Computed properties of LaCoNb2O7Cl (P4/mmm)

LaCoNb2O7Cl was modelled from LaCuNb2O7Cl (P4/mmm) by replacing Cu by Co.

VASP relaxed the cell in r2SCAN, with PBE PAW potentials (O, Cl, Co, Nb_sv, La), a 520 eV cutoff, Gaussian smearing of 0.1 eV. A copy was also relaxed with PBEsol (VASP) and the machine-learned potential PET-OMat-S.

Computing times, on virtual CPUs of a shared AMD EPYC server
Method | k-points | One run
r2SCAN (VASP) | 9×9×3 | not given
PBEsol (VASP) | 9×9×3 | not given
r2SCAN-L (VASP) | 9×9×3 | not given
HSE06 (VASP) | 5×5×2 | not given
PET-OMat-S | n/a | under 1 s on 1 CPU
PBEsol+DMFT (w2dynamics) | 10×10×4 | 28 min on 8 CPUs
One run is the wall time to compute the 12-atom cell from scratch, at fixed geometry with those k-points, plus any analysis of its bands, orbitals and charges, which differs between methods. DMFT's k-points and times are for primitive cells, which can have fewer atoms, and one run covers its bands and all the iterations of its loop.

A machine-learned potential finds that this structure, once disturbed, distorts and gains at least 19 meV per atom. r2SCAN often misses the gap of magnetic compounds like this one. The spins were started parallel, and another order may lie lower.

The crystal is tetragonal (P4/mmm). Its primitive cell in POSCAR format:
LaCoNb2O7Cl
1.0
3.8571 0 0
0 3.8571 0
0 0 11.8682
O Cl Co Nb La
7 1 1 2 1
Direct
0.5 0.5 0
0.5 0.5 0.3433
0.5 0.5 0.6567
0 0.5 0.1552
0 0.5 0.8448
0.5 0 0.1552
0.5 0 0.8448
0 0 0.5
0.5 0.5 0.5
0.5 0.5 0.1928
0.5 0.5 0.8072
0 0 0

At 0 K, PET-OMat-S finds it unstable, with imaginary vibration at the zone centre (down to 119i cm⁻¹).

Property | r2SCAN | PBEsol | PET-OMat-S
Formation energy (eV/atom) | −2.759 | −2.508 | n/a
Spin moment per atom (μB) | 0.25 | 0.25 | n/a
Volume per atom (Å³) | 14.71 | 14.49 | 15.32
Bulk modulus (GPa) | n/a | n/a | 135

It has no band gap in r2SCAN, and the states at the Fermi level are mainly Co d. Dynamical mean-field theory (PBEsol+DMFT in w2dynamics; U = 8.1 eV and J = 0.88 eV on Co d; a static U of 4 eV on Cl p and 8 eV on O p; no 4f states) describes the paramagnet at 600 K. Such results depend on U and J, and a gap is typically 0.6 eV off. The paramagnet is an insulator, whose states are 78% Co d just below the gap and 0% just above. It has a gap of about 0.9 eV and unscreened d moments of up to 2.9 μB.

The measured lattice constant a is 3.908 Å at 295 K (Kitada et al., 2016), while r2SCAN gives 3.857 Å. The measured lattice constant c is 11.63 Å at 295 K (Kitada et al., 2016), while r2SCAN gives 11.868 Å. The measured ordered moment of Co is 3.5 μB (Kitada et al., 2016; it includes the orbital moment), while r2SCAN gives 2.66 μB.